Crystal record: CaSO (Imm2)

CaSO was modelled from CaO2 (Immm) by replacing 50% of the O by S in an ordered pattern.

HSE06: hybrid DFT (our DFT code), gave the structure
G0W0@r2SCAN: many-body GW (VASP), at the HSE06 geometry
r2SCAN: meta-GGA DFT (our DFT code), relaxed for itself

Computing times, on virtual CPUs of a shared AMD EPYC server
Method | k-points | One run
HSE06 (our DFT code) | 9×9×9 | 74 s on 2 CPUs
HSE06 (VASP) | 4×4×4 | not given
r2SCAN (our DFT code) | 9×9×9 | 24 s on 1 CPU
r2SCAN+D3(BJ)-ATM (our DFT code) | 9×9×9 | 20 s on 1 CPU
MS1 (VASP) | 9×9×9 | not given
DSH (VASP) | 5×5×5 | not given
G0W0@r2SCAN (VASP) | 6×6×6 | not given
evGW0@r2SCAN (VASP) | 4×4×4 | not given
RPA@r2SCAN (VASP) | n/a | not given
One run is the wall time to compute the 3-atom cell from scratch, at fixed geometry with those k-points, plus any analysis of its bands, orbitals and charges, which differs between methods. One run of DSH (VASP) leaves out the run for its permittivity. Semilocal runs correct the energies, forces and stresses of HSE06 (VASP) for a coarse k-mesh, and a single run's time leaves them out. The RPA's time for a cell covers about twenty starts of its program, on the primitive cell and several k-meshes, which count as one run.

The G0W0@r2SCAN k-mesh misses a band edge, which was reached by a step of 0.13 eV along the r2SCAN bands. The formation energy's elemental references include the S8 molecule.

data_CaSO
_symmetry_space_group_name_H-M 'Imm2'
_symmetry_Int_Tables_number 44
_cell_length_a 4.224
_cell_length_b 5.755
_cell_length_c 4.528
_cell_angle_alpha 90
_cell_angle_beta 90
_cell_angle_gamma 90
loop_
_atom_site_label
_atom_site_fract_x
_atom_site_fract_y
_atom_site_fract_z
S1 0.5 0 0.3549
O1 0 0.5 0.2233
Ca1 0 0 0.9218

Property | HSE06 | G0W0@r2SCAN | r2SCAN
Band gap (eV) | 2.69 | 3.42 | 1.68
Formation energy (eV/atom) | −1.769 | n/a | −1.903
Volume per atom (Å³) | 18.35 | n/a | 18.20
Harmonic-mean electron mass (m_e) | n/a | n/a | 0.498
Harmonic-mean hole mass (m_e) | n/a | n/a | 1.22

In HSE06 the gap is indirect; the valence edge is mainly O p and S p. The self-consistent evGW0@r2SCAN in the program VASP gives a band gap of 3.66 eV. The cohesive energies that follow leave out zero-point motion and spin-orbit coupling. Auxiliary-field quantum Monte Carlo (AFQMC, in our DFT code with VASP) gives a cohesive energy of 4.41 ± 0.05 eV/atom at the HSE06 geometry, while PBEsol gives 4.72, r2SCAN gives 4.51, Hartree-Fock gives 2.70 and the RPA on Hartree-Fock's orbitals gives 4.08.

At 0 K, PBEsol in our DFT code finds it unstable, with imaginary vibration at the zone centre (down to 41i cm⁻¹), though r2SCAN+D3(BJ)-ATM in our DFT code finds no imaginary vibration at the zone centre. The RPA's numerical error is about 5 meV per atom in a crystal with a clear gap and 15 in one without, or at times three times that, so it doesn't resolve smaller differences. In RPA@r2SCAN (VASP), at the HSE06 geometry, this crystal's formation energy from the elements is −1.949 eV/atom.